Relaxed structures: LaSb2

Biaxial strain was applied to LaSb2 in the (001) plane. Positive strain is tensile. The atoms and the rest of the lattice relaxed, so that the only stress is the imposed one.

LaSb2 (Cmce), -2.4% biaxial strain in the (001) plane, relaxed in PBEsol (VASP):
{"group": "Cmce", "cell": {"a": 6.171, "b": 6.056, "c": 18.574}, "sites": [["La", "8f", 0, 0.137, 0.3889], ["Sb", "8e", 0.25, 0.1246, 0.75], ["Sb", "8f", 0, 0.1354, 0.0614]]}

LaSb2 (Cmce), -1.2% biaxial strain in the (001) plane, relaxed in PBEsol (VASP):
{"group": "Cmce", "cell": {"a": 6.247, "b": 6.131, "c": 18.321}, "sites": [["La", "8f", 0, 0.1351, 0.6102], ["Sb", "8e", 0.25, 0.128, 0.25], ["Sb", "8f", 0, 0.1328, 0.937]]}

LaSb2 (Cmce), +1.2% biaxial strain in the (001) plane, relaxed in PBEsol (VASP):
{"group": "Cmce", "cell": {"a": 6.399, "b": 6.28, "c": 17.754}, "sites": [["La", "8f", 0, 0.1325, 0.3916], ["Sb", "8e", 0.25, 0.1323, 0.75], ["Sb", "8f", 0, 0.1295, 0.0665]]}

LaSb2 (Cmce), +2.4% biaxial strain in the (001) plane, relaxed in PBEsol (VASP):
{"group": "Cmce", "cell": {"a": 6.474, "b": 6.354, "c": 17.522}, "sites": [["La", "8f", 0, 0.132, 0.6076], ["Sb", "8e", 0.25, 0.1339, 0.25], ["Sb", "8f", 0, 0.1283, 0.932]]}

LaSb2 (Cmce), +2.4% biaxial strain in the (001) plane, other dimensions held, relaxed in PBEsol (VASP):
{"group": "Cmce", "cell": {"a": 6.474, "b": 6.354, "c": 18.037}, "sites": [["La", "8f", 0, 0.1333, 0.6089], ["Sb", "8e", 0.25, 0.1329, 0.25], ["Sb", "8f", 0, 0.1285, 0.9343]]}
